Relaxed structures: MnSO4

Superlattices of MnSO4 and FeSO4 were built with (001) interfaces. Each has n planes of Mn and then n of Fe, and n was varied. Each stands free: its atoms and lattice relaxed, so the two kinds of layer share one in-plane lattice. The two pure crystals are given unstrained, in the same structure.

MnSO4 (Cmcm), spin-polarized, relaxed in PBE (Quantum ESPRESSO):
{"group": "Cmcm", "cell": {"a": 5.337, "b": 8.2, "c": 6.947}, "sites": [["Mn", "4a", 0, 0, 0], ["O", "8f", 0, 0.248, 0.5725], ["O", "8g", 0.2307, 0.4555, 0.75], ["S", "4c", 0, 0.3476, 0.75]]}

MnFeS2O8 (C2/m), 1 + 1 superlattice, spin-polarized, relaxed in PBE (Quantum ESPRESSO):
{"group": "C2/m", "cell": {"a": 8.171, "b": 5.357, "c": 6.744, "beta": 90.73}, "sites": [["Fe", "2a", 0, 0, 0], ["Mn", "2c", 0, 0, 0.5], ["O", "4i", 0.2432, 0, 0.0624], ["O", "4i", 0.2492, 0, 0.4281], ["O", "8j", 0.0457, 0.2698, 0.7557], ["S", "4i", 0.1536, 0.5, 0.7551]]}
